Crystal record: Er7Mn4C9 (C2/m)

The starting structure is that of La7Os4C9 (C2/m), with La replaced by Er, and Os replaced by Mn.

Method
VASP relaxed the atoms and the lattice in PBE, with PBE PAW potentials (C, Mn_pv, Er_3), a 520 eV cutoff, Gaussian smearing of 0.1 eV and 6×6×3 k-points along the computed cell's own vectors. The spins are collinear and spin–orbit coupling is left out, so no moment has an orbital part. An atom's moment is the part within a sphere round it, so the atoms' moments needn't add up to the cell's. In a test, a search of spin orders like the one below ended with antiparallel spins for three in four known antiferromagnets, and with parallel ones for seven in eight ferromagnets.

Computing times, on virtual CPUs of a shared Intel Xeon server
Method | k-points | Work | Runs | Total CPU time
PBE (VASP) | 6×6×3 | 1 cell of 20 atoms, relaxed | 5 | 7.3 h
A total includes any relaxation, mostly from another method's geometry, and further runs for band edges, spin states, other properties or references, whose cells and meshes can differ.

The 4f electrons of Er are frozen in the core, as in Er³⁺, so no computed moment includes theirs. By Hund's rules the free ion has 9 μB, from spin and orbit together, and a crystal's field can lower that. The PBE formation energy is against the pure elements, each relaxed by the same method, and has no fitted corrections. In a test on known compounds, such values lay typically 0.05 eV per atom from measured enthalpies, and over 0.18 in one case of ten. It doesn't show whether the crystal is stable against other compounds.

Structure
The crystal is monoclinic, C2/m (No. 12), with a = 11.211 Å, b = 4.951 Å, c = 11.215 Å, β = 110.1°. These and the sites are of the conventional cell, and the computed one has 20 atoms.

Element | Site | Position | Spin moment in PBE, without the 4f electrons of Er (μB)
C | 4i | 0.6222, 0, 0.2935 | 0.00
C | 4i | 0.0697, 0, 0.8165 | 0.00
C | 4i | 0.3914, 0, 0.3862 | 0.00
C | 4i | 0.8033, 0, 0.1370 | 0.00
C | 2b | 0, 1/2, 0 | 0.00
Mn | 4i | 0.6430, 0, 0.1399 | 0.00
Mn | 4i | 0.4328, 0, 0.5665 | 0.00
Er | 4i | 0.3812, 0, 0.1597 | 0.00
Er | 4i | 0.1458, 0, 0.3146 | 0.00
Er | 4i | 0.1390, 0, 0.6256 | 0.00
Er | 2a | 0, 0, 0 | 0.00

Results
Property | Method and value
Net spin moment of the 20-atom cell, without the 4f electrons of Er | PBE gives 0.00 μB
Formation energy | PBE gives −0.339 eV/atom
Volume | PBE gives 14.61 Å³ per atom

In PBE the state given has no atom with a moment of 0.1 μB or more, and no gap or one of under 0.1 eV. Its spins started with sizes of 4 μB on Mn. The crystal was first relaxed from a start with parallel spins, and two other patterns of signs were then tried at that geometry. The first state is the one given. The nearest other had no atom with a moment of 0.1 μB or more, with a net moment of 0.00 μB for this cell, and lay within 1 meV per atom of Mn of it, above or below. So small a difference leaves the true order open. The relaxation kept the symmetry of the atoms and their starting spins. Any distortions of under 0.02 Å were then averaged out.